Relaxed structures: Co5Al4Ge

In Co5Al4Ge, the spins of the Co atoms were started parallel, alternating in sign from one plane of Co to the next, or absent. Indices refer to the conventional cell of the ordered crystal (P4/mmm). The atoms, the lattice and the sizes of the moments relaxed in each state.

Co5Al4Ge (P4/mmm), spins alternating (100) planes, relaxed in PBEsol (VASP):
{"group": "P4/mmm", "cell": {"a": 2.849, "c": 13.98}, "sites": [["Al", "2h", 0.5, 0.5, 0.1001], ["Al", "2h", 0.5, 0.5, 0.2993], ["Co", "1a", 0, 0, 0], ["Co", "2g", 0, 0, 0.201], ["Co", "2g", 0, 0, 0.4044], ["Ge", "1d", 0.5, 0.5, 0.5]]}

Co5Al4Ge (P4/mmm), spins alternating (110) planes, relaxed in PBEsol (VASP):
{"group": "P4/mmm", "cell": {"a": 2.848, "c": 13.978}, "sites": [["Al", "2h", 0.5, 0.5, 0.1002], ["Al", "2h", 0.5, 0.5, 0.2994], ["Co", "1a", 0, 0, 0], ["Co", "2g", 0, 0, 0.201], ["Co", "2g", 0, 0, 0.4045], ["Ge", "1d", 0.5, 0.5, 0.5]]}

Co5Al4Ge (P4/mmm), no spin, relaxed in PBEsol (VASP):
{"group": "P4/mmm", "cell": {"a": 2.849, "c": 13.975}, "sites": [["Al", "2h", 0.5, 0.5, 0.1001], ["Al", "2h", 0.5, 0.5, 0.2993], ["Co", "1a", 0, 0, 0], ["Co", "2g", 0, 0, 0.2011], ["Co", "2g", 0, 0, 0.4045], ["Ge", "1d", 0.5, 0.5, 0.5]]}
